Relaxed structures from a DFT study of interstitial Si in Sc2O3 (Ia-3)

They can include metastable forms and reference structures, such as a clean host or a free molecule. Learned potentials proposed many of the starting structures, and made any amorphous part.

A periodic cell (O48Sc32Si, charge -2), relaxed in r2SCAN:
81
Lattice="0 0 -9.8336 0 9.8336 0 9.8336 0 0" pbc="T T T"
Sc 7.525 2.177 -9.762
O 3.668 1.271 -8.95
O 6.268 3.615 -8.954
Si 0.396 2.515 -8.904
O 1.427 6.138 -8.911
O 8.533 8.569 -8.948
O 5.915 6.287 -8.564
O 4.05 8.44 -8.563
O 3.643 3.959 -8.478
O 1.386 8.833 -8.463
O 6.299 0.943 -8.437
O 8.987 1.221 -8.399
O 8.904 3.521 -8.408
O 8.566 6.007 -8.431
Sc 4.96 2.455 -7.766
Sc 0.059 7.386 -7.751
Sc 7.209 4.8 -7.466
Sc 2.804 0.087 -7.445
Sc 2.133 4.862 -7.418
Sc 7.784 9.765 -7.39
Sc 4.971 7.344 -7.059
Sc 9.748 2.46 -6.608
O 3.664 5.827 -6.375
O 6.243 8.857 -6.338
O 1.319 0.857 -6.205
O 4.009 1.396 -6.24
O 5.91 3.49 -6.238
O 0.992 6.291 -6.227
O 8.932 8.4 -6.206
O 8.495 4.098 -6.028
O 6.364 6.185 -5.877
O 3.57 8.545 -5.891
O 1.415 3.634 -5.833
O 8.375 1.22 -5.743
Sc 4.969 4.903 -4.998
Sc 2.513 7.016 -4.979
Sc 4.976 9.823 -4.974
Sc 2.502 2.074 -4.91
Sc 7.411 7.696 -4.935
Sc 0.033 9.779 -4.872
Sc 7.374 2.828 -4.831
Sc 0.06 4.961 -4.84
O 3.577 3.612 -4.023
O 8.502 6.233 -3.97
O 1.417 8.492 -4.04
O 6.33 1.281 -3.95
O 0.961 1.379 -3.683
O 4.051 6.319 -3.691
O 5.914 8.45 -3.655
O 3.705 0.915 -3.586
O 8.967 3.506 -3.615
O 6.215 3.993 -3.54
O 1.371 5.903 -3.528
O 8.585 8.866 -3.486
Sc 4.962 2.442 -2.809
Sc 0.058 7.368 -2.786
Sc 2.248 9.732 -2.558
Sc 2.884 4.914 -2.5
Sc 7.739 4.942 -2.486
Sc 7.101 0.028 -2.435
Sc 0.102 2.459 -2.073
Sc 4.99 7.371 -2.148
O 1.362 4.029 -1.526
O 8.64 0.927 -1.358
O 6.24 5.881 -1.412
O 3.738 8.856 -1.417
O 5.94 1.413 -1.28
O 4.082 3.562 -1.349
O 8.915 6.324 -1.302
O 1.067 8.38 -1.309
O 1.718 1.196 -1.238
O 8.358 3.653 -1.113
O 3.578 6.202 -0.978
O 6.388 8.554 -0.973
Sc 2.524 2.765 -0.111
Sc 5.013 0.006 -0.013
Sc 0.221 0.058 -0.043
Sc 4.953 4.924 -0.013
Sc 9.789 4.87 -0.003
Sc 7.441 7.061 -0.001
Sc 2.545 7.683 -0.011

A periodic cell (O48Sc32Si, charge -2), relaxed in r2SCAN:
81
Lattice="0 0 -9.8336 0 9.8336 0 9.8336 0 0" pbc="T T T"
Sc 9.755 0.05 -9.83
Sc 0.007 4.994 -9.818
Sc 7.374 7.112 -9.821
Sc 2.392 2.812 -9.73
Sc 4.989 4.965 -9.711
O 1.402 6.269 -8.863
O 8.411 8.601 -8.851
O 3.389 1.294 -8.732
O 6.549 3.763 -8.629
O 3.957 8.491 -8.578
O 6.166 0.979 -8.512
O 8.853 1.461 -8.534
O 0.867 3.63 -8.489
O 5.926 6.422 -8.494
O 8.587 5.95 -8.407
O 1.26 8.932 -8.432
O 3.608 4.067 -8.262
Sc 4.925 2.537 -7.765
Sc 0.01 7.446 -7.686
Sc 2.778 0.002 -7.355
Sc 7.7 0.082 -7.402
Sc 2.084 4.974 -7.328
Sc 7.11 5.041 -7.277
Sc 4.896 7.405 -7.052
Sc 9.802 2.51 -7.024
O 6.223 8.885 -6.38
O 1.272 0.982 -6.304
O 3.613 5.92 -6.269
O 4.02 1.433 -6.225
O 5.85 3.56 -6.153
O 8.586 4.054 -6.243
O 8.9 8.513 -6.182
O 0.934 6.381 -6.141
O 8.463 1.342 -5.862
O 3.528 8.544 -5.883
O 1.384 3.666 -5.827
O 6.28 6.275 -5.789
Sc 2.446 2.111 -4.973
Sc 4.94 9.796 -5.028
Sc 0.026 0.046 -4.871
Sc 7.41 2.871 -4.939
Sc 4.917 4.964 -4.922
Sc 2.473 7.078 -4.851
Sc 7.396 7.763 -4.907
Sc 0.04 4.96 -4.834
O 6.385 1.235 -4.12
O 3.504 3.631 -3.974
O 8.46 6.255 -3.956
O 1.402 8.599 -3.966
O 3.581 0.782 -3.795
O 0.959 1.473 -3.588
O 8.903 3.575 -3.596
O 6.251 4.025 -3.615
O 3.993 6.322 -3.588
O 5.876 8.443 -3.645
O 1.327 5.897 -3.451
O 8.574 8.927 -3.512
Sc 4.916 2.338 -3.219
Sc 0.047 7.445 -2.777
Sc 7.041 0.001 -2.471
Sc 2.876 4.921 -2.369
Sc 7.679 4.948 -2.432
Sc 2.215 0.235 -2.339
Sc 9.809 2.509 -2.058
Sc 4.933 7.402 -2.083
O 5.917 1.396 -1.462
O 3.563 1.743 -1.483
O 8.494 0.995 -1.397
O 6.233 5.951 -1.355
O 3.61 8.851 -1.422
O 1.321 4.021 -1.349
O 8.906 6.387 -1.268
O 0.952 8.535 -1.277
Si 4.698 2.908 -0.954
O 8.461 3.71 -0.925
O 3.554 6.224 -0.894
O 6.285 8.619 -0.933
O 1.186 1.363 -0.815
Sc 4.76 0.171 -0.104
Sc 7.269 2.261 -0.023
Sc 2.452 7.756 -0.003

A periodic cell (O96Sc64Si, charge +2), relaxed in r2SCAN:
161
Lattice="-9.8336 -9.8336 0 -9.8336 0 -9.8336 0 -9.8336 -9.8336" pbc="T T T"
Sc -9.831 -9.812 -19.641
O -11.244 -11.121 -18.753
O -13.826 -13.345 -18.367
O -16.051 -15.676 -18.261
Sc -11.971 -9.887 -17.252
Sc -12.664 -14.741 -17.199
Sc -14.78 -12.283 -16.859
Sc -9.801 -7.338 -16.859
O -8.434 -8.855 -16.266
O -16.045 -13.799 -16.133
O -10.81 -11.346 -16.149
O -13.475 -10.759 -16.138
O -15.663 -18.258 -16.036
O -13.824 -16.121 -16.026
O -18.279 -16.025 -15.674
O -13.366 -13.442 -15.677
O -11.003 -8.727 -15.49
Sc -9.286 -10.378 -15.296
Sc -9.856 -14.726 -14.753
Sc -12.329 -11.943 -14.784
Sc -7.332 -7.697 -14.804
Sc -12.315 -16.841 -14.73
Sc -14.764 -14.732 -14.736
Sc -17.221 -12.617 -14.734
Sc -4.942 -9.837 -14.728
O -13.514 -8.502 -13.887
O -13.404 -18.369 -13.798
O -16.162 -16.024 -13.816
O -11.216 -13.369 -13.775
O -8.322 -11.235 -13.771
Si -10.767 -8.901 -13.818
O -10.942 -10.574 -13.581
O -9.093 -8.668 -13.648
O -10.786 -16.097 -13.451
O -15.687 -13.33 -13.456
O -13.737 -11.193 -13.444
O -6.3 -8.859 -13.369
O -10.697 -6.153 -13.416
O -13.479 -15.672 -13.336
O -18.383 -13.775 -13.346
O -8.548 -13.839 -13.34
Sc -14.772 -17.19 -12.631
Sc -9.781 -12.337 -12.613
Sc -16.875 -14.727 -12.284
Sc -11.953 -14.729 -12.271
Sc -7.724 -9.869 -12.255
Sc -2.827 -9.814 -12.269
Sc -12.718 -9.715 -12.258
Sc -11.936 -4.851 -12.277
Sc -9.853 -17.187 -11.923
Sc -14.74 -12.278 -11.939
Sc -4.926 -12.283 -11.92
Sc -9.955 -7.342 -11.866
O -11.133 -18.714 -11.179
O -8.557 -15.679 -11.203
O -13.464 -13.791 -11.209
O -16.041 -10.76 -11.23
O -6.225 -10.76 -11.218
O -8.568 -5.854 -11.235
O -10.767 -13.339 -11.105
O -18.739 -11.211 -11.078
O -8.909 -11.224 -11.108
O -11.167 -8.971 -11.069
O -13.827 -8.409 -11.13
O -3.997 -8.42 -11.104
O -5.877 -6.294 -11.12
O -10.777 -3.51 -11.11
O -11.248 -16.022 -10.753
O -6.323 -13.45 -10.758
O -16.142 -13.447 -10.769
O -13.348 -11.1 -10.77
O -3.546 -11.11 -10.76
O -8.476 -8.528 -10.849
O -11.26 -6.214 -10.757
Sc -7.385 -16.838 -9.824
Sc -9.848 -14.738 -9.814
Sc -4.93 -14.738 -9.82
Sc -12.3 -12.627 -9.808
Sc -17.199 -11.943 -9.842
Sc -7.385 -11.943 -9.803
Sc -14.737 -9.833 -9.848
Sc -9.839 -9.835 -9.776
Sc -4.936 -9.821 -9.82
Sc -12.306 -7.733 -9.767
Sc -2.478 -7.715 -9.812
Sc -7.391 -7.024 -9.845
Sc -9.835 -4.932 -9.846
Sc -4.922 -4.913 -9.828
Sc -12.324 -2.808 -9.84
O -8.451 -13.457 -8.882
O -11.238 -11.119 -8.857
O -16.112 -8.521 -8.93
O -6.339 -8.541 -8.898
O -13.371 -6.192 -8.88
O -3.542 -6.205 -8.873
O -8.436 -3.654 -8.923
O -15.661 -11.232 -8.569
O -8.908 -16.135 -8.525
O -13.816 -13.36 -8.529
O -5.869 -11.217 -8.539
O -0.976 -8.453 -8.451
O -10.778 -8.43 -8.494
O -8.908 -6.315 -8.543
O -11.148 -4.013 -8.472
O -11.129 -13.815 -8.412
O -8.552 -10.779 -8.414
O -13.473 -8.891 -8.426
O -3.645 -8.902 -8.422
O -6.221 -5.853 -8.442
O -8.547 -0.956 -8.361
Sc -9.851 -2.549 -7.835
Sc -9.85 -12.281 -7.699
Sc -4.942 -7.369 -7.709
Sc -14.743 -7.343 -7.724
Sc -16.748 -9.817 -7.465
Sc -7.725 -14.722 -7.366
Sc -7.051 -9.819 -7.363
Sc -7.726 -4.927 -7.386
Sc -2.812 -4.928 -7.36
Sc -11.956 -9.824 -7.341
Sc -9.854 -7.356 -6.998
Sc -4.909 -2.47 -7.025
O -13.506 -10.763 -6.293
O -8.572 -8.874 -6.294
O -1.307 -5.93 -6.275
O -11.141 -5.822 -6.291
O -6.182 -4.007 -6.314
O -8.89 -13.331 -6.199
O -10.795 -11.212 -6.178
O -5.893 -8.43 -6.202
O -3.981 -6.32 -6.182
O -8.879 -3.446 -6.203
O -6.337 -11.116 -5.86
O -6.392 -1.286 -5.871
O -11.253 -8.524 -5.825
O -8.457 -6.163 -5.845
O -3.52 -3.626 -5.843
Sc -9.833 -14.693 -4.911
Sc -12.312 -11.916 -4.896
Sc -9.855 -9.813 -4.895
Sc -4.975 -9.829 -4.917
Sc -7.409 -7.712 -4.906
Sc -4.903 -4.931 -4.915
Sc -7.286 -2.92 -4.899
Sc -2.493 -6.95 -4.797
O -8.457 -11.097 -3.955
O -6.324 -6.196 -3.972
O -1.405 -3.577 -3.972
O -8.926 -8.415 -3.606
O -5.821 -3.556 -3.603
O -4.012 -1.375 -3.609
O -11.144 -10.742 -3.496
O -6.256 -8.89 -3.513
O -3.62 -5.842 -3.491
Sc -9.844 -12.258 -2.794
Sc -4.982 -7.362 -2.815
Sc -7.752 -9.814 -2.438
Sc -7.026 -4.926 -2.426
O -3.643 -3.964 -1.379
O -5.869 -6.297 -1.274
O -8.46 -8.527 -0.904

A periodic cell (O96Sc64Si, charge +4), relaxed in r2SCAN:
161
Lattice="-9.8336 -9.8336 0 -9.8336 0 -9.8336 0 -9.8336 -9.8336" pbc="T T T"
O -11.204 -11.171 -18.699
O -13.805 -13.382 -18.375
O -16.052 -15.702 -18.285
O -10.292 -8.802 -18.131
Sc -12.648 -14.796 -17.209
Sc -12.096 -9.834 -17.21
Si -9.425 -9.834 -17.209
Sc -14.753 -12.33 -16.871
Sc -9.858 -7.121 -16.791
O -10.293 -10.866 -16.287
O -8.487 -8.958 -16.232
O -16.019 -13.818 -16.15
O -13.356 -10.838 -16.098
O -15.637 -18.26 -16.027
O -13.799 -16.157 -16.044
O -18.265 -16.063 -15.681
O -13.35 -13.484 -15.686
O -11.202 -8.497 -15.718
Sc -12.266 -16.869 -14.755
Sc -14.734 -14.763 -14.754
Sc -19.643 -14.704 -14.701
Sc -17.176 -12.634 -14.744
Sc -7.284 -7.697 -14.718
Sc -12.428 -12.029 -14.61
Sc -9.905 -9.72 -14.479
O -13.328 -18.385 -13.797
O -16.132 -16.041 -13.818
O -11.221 -13.466 -13.815
O -8.471 -11.07 -13.815
O -13.335 -8.546 -13.824
O -10.761 -16.15 -13.452
O -15.659 -13.372 -13.457
O -8.836 -8.375 -13.473
O -10.761 -6.313 -13.464
O -13.447 -15.689 -13.361
O -8.537 -13.798 -13.36
O -13.839 -11.236 -13.444
O -11.164 -10.808 -13.406
O -6.177 -8.886 -13.358
O -18.349 -13.811 -13.347
Sc -14.732 -17.19 -12.656
Sc -9.805 -12.316 -12.635
Sc -16.833 -14.751 -12.292
Sc -11.933 -14.75 -12.292
Sc -2.812 -9.861 -12.31
Sc -12.645 -9.807 -12.274
Sc -7.678 -9.832 -12.264
Sc -11.935 -4.917 -12.292
Sc -9.805 -17.185 -11.948
Sc -14.732 -12.311 -11.928
Sc -4.91 -12.312 -11.944
Sc -9.812 -7.351 -11.929
O -11.088 -8.907 -11.267
O -11.164 -18.692 -11.178
O -8.537 -15.705 -11.223
O -13.448 -13.813 -11.223
O -16.011 -10.781 -11.226
O -6.178 -10.771 -11.224
O -8.515 -5.859 -11.235
O -10.761 -13.35 -11.13
O -18.669 -11.294 -11.112
O -8.867 -11.232 -11.132
O -13.783 -8.434 -11.133
O -4.005 -8.433 -11.141
O -5.824 -6.296 -11.127
O -10.761 -3.52 -11.12
O -11.221 -16.034 -10.768
O -16.132 -13.46 -10.764
O -6.301 -13.466 -10.776
O -13.329 -11.117 -10.788
O -3.502 -11.122 -10.761
O -8.411 -8.547 -10.781
O -11.205 -6.212 -10.782
Sc -2.594 -7.638 -9.975
Sc -17.118 -11.971 -9.866
Sc -14.693 -9.822 -9.875
Sc -9.81 -4.964 -9.883
Sc -7.381 -16.878 -9.836
Sc -14.734 -14.738 -9.829
Sc -9.822 -14.716 -9.845
Sc -12.267 -12.631 -9.828
Sc -7.363 -11.949 -9.83
Sc -4.927 -9.857 -9.846
Sc -9.808 -9.841 -9.83
Sc -12.26 -7.732 -9.832
Sc -7.343 -7.034 -9.84
Sc -12.314 -2.842 -9.85
O -8.421 -13.463 -8.892
O -11.2 -11.119 -8.891
O -16.095 -8.545 -8.918
O -6.26 -8.543 -8.891
O -13.351 -6.216 -8.911
O -3.517 -6.183 -8.898
O -8.433 -3.605 -8.903
O -15.638 -11.241 -8.557
O -10.749 -8.441 -8.558
O -8.863 -6.309 -8.559
O -8.942 -16.133 -8.541
O -13.801 -13.344 -8.54
O -5.817 -11.224 -8.544
O -3.523 -8.829 -8.487
O -11.133 -4.07 -8.476
O -11.108 -13.806 -8.444
O -8.516 -10.776 -8.441
O -13.446 -8.902 -8.445
O -6.185 -5.848 -8.434
O -8.489 -0.878 -8.353
Sc -14.71 -7.346 -7.756
Sc -9.86 -2.714 -7.793
Sc -9.814 -12.284 -7.713
Sc -4.919 -7.337 -7.712
Sc -7.699 -14.72 -7.388
Sc -16.517 -9.834 -7.375
Sc -11.921 -9.833 -7.375
Sc -7.003 -9.833 -7.375
Sc -7.699 -4.948 -7.362
Sc -2.814 -4.871 -7.375
Sc -9.814 -7.382 -7.037
Sc -4.877 -2.488 -6.995
O -13.445 -10.766 -6.304
O -8.516 -8.893 -6.308
O -11.107 -5.858 -6.307
O -1.297 -5.763 -6.277
O -6.219 -3.964 -6.298
O -8.863 -13.36 -6.192
O -10.748 -11.225 -6.192
O -5.815 -8.443 -6.205
O -3.97 -6.286 -6.209
O -8.942 -3.536 -6.21
O -6.26 -11.124 -5.859
O -11.199 -8.546 -5.859
O -8.42 -6.205 -5.858
O -3.516 -3.618 -5.839
O -6.261 -1.289 -5.832
Sc -12.26 -11.935 -4.919
Sc -14.693 -9.846 -4.875
Sc -9.808 -9.826 -4.919
Sc -4.927 -9.81 -4.904
Sc -7.363 -7.719 -4.919
Sc -2.48 -6.993 -4.901
Sc -9.822 -4.952 -4.904
Sc -4.925 -4.907 -4.904
Sc -7.381 -2.79 -4.915
O -8.412 -11.121 -3.969
O -6.301 -6.201 -3.973
O -1.371 -3.622 -3.969
O -8.868 -8.436 -3.618
O -5.868 -3.505 -3.632
O -3.951 -1.401 -3.617
O -11.088 -10.759 -3.483
O -6.179 -8.896 -3.525
O -3.625 -5.848 -3.52
Sc -9.813 -12.317 -2.822
Sc -4.909 -7.356 -2.806
Sc -7.678 -9.837 -2.486
Sc -7.019 -4.917 -2.458
O -3.626 -3.988 -1.397
O -5.867 -6.329 -1.284
O -8.471 -8.598 -0.934
Sc -9.906 -9.949 -0.272
Sc -4.926 -4.927 -0.012

A periodic cell (O96Sc64Si), relaxed in r2SCAN:
161
Lattice="-9.8336 -9.8336 0 -9.8336 0 -9.8336 0 -9.8336 -9.8336" pbc="T T T"
Sc -19.647 -19.65 -19.65
O -11.202 -11.115 -18.748
O -13.804 -13.34 -18.393
O -16.007 -15.675 -18.306
Sc -12.637 -14.737 -17.197
Sc -11.957 -9.841 -17.239
Sc -14.728 -12.258 -16.876
Sc -9.774 -7.373 -16.786
O -15.991 -13.755 -16.16
O -8.464 -8.925 -16.174
O -15.57 -18.316 -16.095
O -13.467 -10.758 -16.137
O -13.812 -16.126 -16.037
O -10.793 -11.252 -16.045
O -18.062 -15.883 -15.897
O -11.324 -8.602 -15.751
O -13.328 -13.441 -15.71
Sc -16.999 -17.372 -14.973
Sc -9.863 -9.877 -14.809
Sc -12.3 -16.857 -14.737
Sc -14.692 -14.693 -14.742
Sc -9.838 -14.744 -14.729
Sc -17.156 -12.611 -14.741
Sc -12.304 -11.939 -14.736
Sc -4.942 -9.86 -14.728
Sc -14.74 -9.826 -14.732
O -16.011 -15.994 -13.864
Si -9.409 -7.306 -13.877
O -13.395 -18.388 -13.802
O -11.234 -13.48 -13.807
O -8.437 -11.102 -13.809
O -13.35 -8.547 -13.787
O -10.763 -16.153 -13.454
O -15.692 -13.36 -13.454
O -13.838 -11.227 -13.451
O -18.37 -13.79 -13.376
O -11.172 -10.845 -13.357
O -6.342 -8.83 -13.426
O -10.808 -6.454 -13.356
O -13.432 -15.692 -13.344
O -8.544 -13.797 -13.337
O -9.543 -8.784 -13.077
Sc -14.753 -17.205 -12.649
Sc -9.852 -12.287 -12.634
Sc -16.919 -14.84 -12.332
Sc -11.931 -14.756 -12.281
Sc -12.625 -9.843 -12.266
Sc -7.771 -9.823 -12.265
Sc -2.805 -9.828 -12.28
Sc -11.94 -4.909 -12.248
Sc -9.825 -17.21 -11.937
Sc -14.763 -12.31 -11.934
Sc -4.923 -12.277 -11.929
Sc -9.829 -7.354 -11.488
O -6.222 -10.736 -11.251
O -11.115 -18.73 -11.224
O -8.538 -15.688 -11.239
O -13.464 -13.823 -11.218
O -16.035 -10.782 -11.221
O -10.781 -13.348 -11.112
O -18.719 -11.23 -11.113
O -8.912 -11.209 -11.107
O -11.199 -8.942 -11.052
O -13.831 -8.441 -11.102
O -3.974 -8.433 -11.125
O -5.871 -6.332 -11.127
O -10.769 -3.512 -11.103
O -8.534 -5.764 -11.038
O -11.221 -16.04 -10.769
O -16.162 -13.49 -10.785
O -6.301 -13.439 -10.757
O -13.358 -11.137 -10.765
O -3.534 -11.11 -10.76
O -11.275 -6.153 -10.65
O -8.408 -8.547 -10.636
Sc -7.377 -16.854 -9.837
Sc -9.833 -14.762 -9.832
Sc -14.754 -14.75 -9.845
Sc -12.302 -12.654 -9.826
Sc -17.198 -11.961 -9.837
Sc -7.38 -11.91 -9.841
Sc -9.861 -9.869 -9.761
Sc -14.751 -9.847 -9.838
Sc -4.922 -9.809 -9.838
Sc -12.33 -7.751 -9.768
Sc -2.436 -7.724 -9.823
Sc -7.336 -6.984 -9.755
Sc -12.284 -2.783 -9.823
Sc -9.831 -4.85 -9.738
O -8.471 -13.414 -8.951
O -11.251 -11.133 -8.851
O -16.131 -8.539 -8.907
O -6.287 -8.53 -8.863
O -13.361 -6.19 -8.878
O -3.516 -6.208 -8.889
O -8.422 -3.615 -8.84
O -8.883 -16.128 -8.576
O -15.669 -11.253 -8.552
O -5.859 -11.208 -8.555
O -13.811 -13.374 -8.536
O -3.629 -8.896 -8.453
O -10.772 -8.441 -8.48
O -0.918 -8.425 -8.535
O -8.902 -6.301 -8.478
O -11.12 -13.82 -8.426
O -8.544 -10.774 -8.406
O -13.463 -8.91 -8.42
O -6.187 -5.839 -8.408
O -11.126 -3.929 -8.393
O -8.525 -0.939 -8.444
Sc -14.724 -7.361 -7.757
Sc -9.848 -12.28 -7.729
Sc -4.898 -7.377 -7.715
Sc -9.814 -2.435 -7.706
Sc -7.636 -14.648 -7.489
Sc -16.821 -9.854 -7.394
Sc -7.018 -9.818 -7.356
Sc -2.797 -4.922 -7.371
Sc -11.952 -9.835 -7.325
Sc -7.719 -4.913 -7.325
Sc -9.833 -7.374 -6.978
Sc -4.909 -2.472 -7.013
O -13.463 -10.787 -6.276
O -8.538 -8.896 -6.287
O -11.126 -5.854 -6.293
O -1.26 -5.837 -6.262
O -6.194 -3.981 -6.281
O -8.852 -13.279 -6.224
O -10.778 -11.236 -6.18
O -5.845 -8.422 -6.186
O -3.967 -6.312 -6.196
O -8.888 -3.515 -6.179
O -6.298 -11.093 -5.853
O -6.304 -1.304 -5.854
O -11.23 -8.555 -5.808
O -8.435 -6.2 -5.811
O -3.51 -3.636 -5.846
Sc -9.742 -14.635 -5.021
Sc -12.289 -11.955 -4.894
Sc -9.824 -9.842 -4.896
Sc -7.366 -7.723 -4.893
Sc -2.496 -7.057 -4.95
Sc -4.906 -4.911 -4.894
Sc -7.375 -2.803 -4.894
O -8.426 -11.117 -3.965
O -6.294 -6.197 -3.966
O -1.361 -3.676 -3.978
O -8.892 -8.446 -3.617
O -5.846 -3.517 -3.612
O -3.979 -1.396 -3.61
O -11.12 -10.795 -3.502
O -6.2 -8.886 -3.504
O -3.599 -5.856 -3.517
Sc -9.815 -12.293 -2.792
Sc -4.907 -7.373 -2.792
Sc -7.717 -9.834 -2.445
Sc -7.019 -4.908 -2.448
O -3.614 -3.962 -1.409
O -5.842 -6.289 -1.291
O -8.427 -8.543 -0.939
Sc -4.897 -4.904 -0.013

A periodic cell (O96Sc64Si, charge -2), relaxed in r2SCAN:
161
Lattice="-9.8336 -9.8336 0 -9.8336 0 -9.8336 0 -9.8336 -9.8336" pbc="T T T"
O -11.248 -11.105 -18.729
O -13.825 -13.353 -18.389
O -16.051 -15.69 -18.279
Sc -12.649 -14.743 -17.233
Sc -11.981 -9.796 -17.24
Sc -14.756 -12.266 -16.882
Sc -9.877 -7.37 -16.868
O -16.036 -13.808 -16.159
O -8.576 -8.903 -16.167
O -15.685 -18.285 -16.119
O -13.818 -16.15 -16.087
O -13.473 -10.757 -16.149
O -10.79 -11.2 -16.04
O -18.273 -16.05 -15.707
O -13.355 -13.45 -15.716
O -11.253 -8.533 -15.689
Sc -12.25 -16.848 -14.808
Sc -14.734 -14.742 -14.781
Sc -12.295 -11.933 -14.753
Sc -7.41 -7.774 -14.818
Sc -9.852 -14.729 -14.726
Sc -17.185 -12.673 -14.72
Sc -9.836 -9.832 -14.722
Sc -9.791 -4.947 -14.698
O -13.288 -18.48 -13.988
O -16.151 -16.084 -13.848
O -11.252 -13.452 -13.795
O -8.46 -11.097 -13.802
O -13.366 -8.547 -13.791
O -6.26 -9.093 -13.65
O -10.767 -16.147 -13.468
O -13.417 -15.7 -13.505
O -15.657 -13.398 -13.452
O -13.818 -11.239 -13.459
O -11.138 -10.758 -13.354
O -8.887 -8.401 -13.44
O -10.781 -6.308 -13.428
O -18.34 -13.834 -13.311
O -8.564 -13.799 -13.338
Sc -14.749 -17.383 -13.072
Sc -9.828 -12.255 -12.627
Sc -12.004 -14.776 -12.282
Sc -2.784 -9.877 -12.316
Sc -12.668 -9.836 -12.286
Sc -11.942 -4.915 -12.278
Sc -16.789 -14.801 -12.222
Sc -7.628 -9.653 -12.191
Sc -9.85 -17.209 -11.939
Sc -14.741 -12.313 -11.925
Sc -4.923 -12.291 -11.942
Sc -9.851 -7.374 -11.898
O -6.231 -10.852 -11.25
O -3.899 -8.488 -11.301
O -6.265 -8.127 -11.322
O -11.119 -18.722 -11.244
O -8.549 -15.689 -11.223
O -13.441 -13.765 -11.2
O -16.042 -10.782 -11.234
O -11.187 -8.897 -11.223
O -8.52 -5.863 -11.194
O -10.761 -13.35 -11.114
O -18.738 -11.223 -11.121
O -8.891 -11.193 -11.116
O -13.844 -8.44 -11.111
O -10.784 -3.508 -11.117
O -11.216 -16.021 -10.784
O -16.124 -13.468 -10.755
O -6.321 -13.48 -10.756
O -13.356 -11.114 -10.759
O -3.558 -11.106 -10.783
Si -5.145 -6.953 -10.798
O -8.646 -8.531 -10.664
O -11.231 -6.194 -10.749
Sc -5.071 -9.702 -9.932
Sc -2.566 -7.622 -9.86
Sc -7.392 -16.852 -9.839
Sc -9.845 -14.743 -9.835
Sc -4.928 -14.745 -9.841
Sc -12.276 -12.638 -9.817
Sc -17.217 -11.953 -9.843
Sc -7.389 -11.944 -9.83
Sc -9.88 -9.862 -9.829
Sc -14.757 -9.848 -9.835
Sc -0.041 -9.804 -9.839
Sc -12.302 -7.732 -9.832
Sc -9.829 -4.901 -9.823
Sc -12.32 -2.777 -9.841
Sc -7.443 -7.08 -9.726
Sc -4.856 -4.901 -9.698
O -8.431 -13.471 -8.884
O -11.247 -11.134 -8.858
O -16.158 -8.551 -8.934
O -13.364 -6.199 -8.919
O -8.454 -3.608 -8.883
O -6.438 -8.58 -8.709
O -15.707 -11.24 -8.562
O -5.87 -11.212 -8.565
O -0.971 -8.419 -8.552
O -3.302 -6.134 -8.622
O -8.907 -16.146 -8.546
O -13.739 -13.289 -8.482
O -3.676 -8.9 -8.511
O -10.798 -8.439 -8.533
O -8.969 -6.256 -8.493
O -8.568 -0.929 -8.458
O -11.079 -13.798 -8.413
O -8.567 -10.794 -8.419
O -13.469 -8.903 -8.44
O -11.138 -3.95 -8.441
O -6.224 -5.81 -8.261
Sc -14.758 -7.378 -7.762
Sc -9.818 -12.299 -7.698
Sc -4.919 -7.345 -7.737
Sc -9.852 -2.434 -7.722
Sc -7.732 -14.755 -7.374
Sc -16.88 -9.84 -7.417
Sc -11.937 -9.841 -7.375
Sc -7.045 -9.869 -7.322
Sc -7.759 -4.902 -7.335
Sc -2.736 -4.857 -7.263
Sc -9.829 -7.38 -7.014
Sc -4.944 -2.498 -7.026
O -13.442 -10.843 -6.374
O -8.545 -8.898 -6.284
O -11.124 -5.842 -6.324
O -6.237 -3.965 -6.259
O -8.882 -13.368 -6.173
O -10.76 -11.234 -6.189
O -5.842 -8.442 -6.152
O -1.258 -5.842 -6.24
O -8.929 -3.492 -6.178
O -3.987 -6.314 -6.119
O -11.19 -8.556 -5.869
O -6.341 -1.31 -5.922
O -6.292 -11.153 -5.819
O -8.462 -6.203 -5.815
O -3.568 -3.62 -5.769
Sc -14.74 -9.928 -5.04
Sc -12.277 -11.963 -4.912
Sc -9.822 -9.844 -4.907
Sc -4.922 -9.828 -4.908
Sc -7.371 -7.724 -4.907
Sc -2.473 -7.022 -4.888
Sc -4.943 -4.926 -4.897
Sc -7.4 -2.776 -4.885
O -8.42 -11.138 -3.973
O -1.368 -3.643 -3.977
O -6.333 -6.206 -3.948
O -3.965 -1.43 -3.656
O -8.9 -8.453 -3.618
O -5.884 -3.518 -3.606
O -11.091 -10.805 -3.521
O -6.214 -8.898 -3.5
O -3.64 -5.856 -3.474
Sc -9.808 -12.313 -2.801
Sc -4.931 -7.375 -2.796
Sc -7.733 -9.836 -2.447
Sc -7.04 -4.907 -2.447
O -3.634 -3.974 -1.389
O -5.865 -6.309 -1.281
O -8.451 -8.541 -0.935
